Hexagonal NbWP2Cl2 from first principles

The starting structure is that of WSe2 (P6_3/mmc), with half of the W replaced by Nb and Se replaced by equal parts of P and Cl in one ordered arrangement.

GPAW relaxed the cell in PBE+D3(BJ), with GPAW's PBE PAW data sets, plane waves to 500 eV, Gaussian smearing of 0.1 eV, D3(BJ) dispersion.

Computing times, on virtual CPUs of a shared server
Method | k-points | One run
PBE+D3(BJ) (GPAW) | 15×15×3 | 80 s on 4 CPUs
r2SCAN+rVV10 (VASP) | 15×15×3 | not given
One run is the wall time to compute the 6-atom cell from scratch, at fixed geometry with those k-points, plus any analysis of its bands, orbitals and charges, which differs between methods.

A machine-learned potential finds that this structure, once disturbed, distorts and gains at least 324 meV per atom. The density of states is a broadened average over interpolated bands, and can be 20% or more from the value at the Fermi level itself. The formation energy's elemental references include orthorhombic P. A review of the runs doubts the density of states, as the k-mesh, or the interpolation on it, may be too coarse.

The crystal is hexagonal (P-6m2). Its primitive cell in POSCAR format:
NbWP2Cl2
1.0
2.9964 0 0
-1.4982 2.5949 0
0 0 13.2722
P Cl Nb W
2 2 1 1
Direct
0.6667 0.3333 0.1438
0.6667 0.3333 0.8562
0.3333 0.6667 0.6384
0.3333 0.6667 0.3616
0.3333 0.6667 0
0.6667 0.3333 0.5

Formation energy (eV/atom): PBE+D3(BJ) gives −0.080
Volume per atom (Å³): PBE+D3(BJ) gives 17.20
Density of states at E_F (states/eV per atom): PBE+D3(BJ) gives 0.54

It has no band gap in PBE+D3(BJ), and the states at the Fermi level are mainly W d and Nb d.